Relaxed structures: Li2TaNbO6

Hydrostatic pressure was applied to Li2TaNbO6. The atoms and the lattice relaxed at each pressure.

Li2TaNbO6 (R-3), at 2.5 GPa, relaxed in PBE (VASP):
{"group": "R-3", "cell": {"a": 5.177, "c": 13.793}, "sites": [["Li", "6c", 0, 0, 0.2217], ["Nb", "3b", 0, 0, 0.5], ["O", "18f", 0.0049, 0.379, 0.7524], ["Ta", "3a", 0, 0, 0]]}

Li2TaNbO6 (R-3), at 5 GPa, relaxed in PBE (VASP):
{"group": "R-3", "cell": {"a": 5.147, "c": 13.74}, "sites": [["Li", "6c", 0, 0, 0.2202], ["Nb", "3b", 0, 0, 0.5], ["O", "18f", 0.005, 0.6288, 0.7524], ["Ta", "3a", 0, 0, 0]]}

Li2TaNbO6 (R-3), at 7.5 GPa, relaxed in PBE (VASP):
{"group": "R-3", "cell": {"a": 5.118, "c": 13.69}, "sites": [["Li", "6c", 0, 0, 0.2187], ["Nb", "3b", 0, 0, 0.5], ["O", "18f", 0.0051, 0.3735, 0.7524], ["Ta", "3a", 0, 0, 0]]}
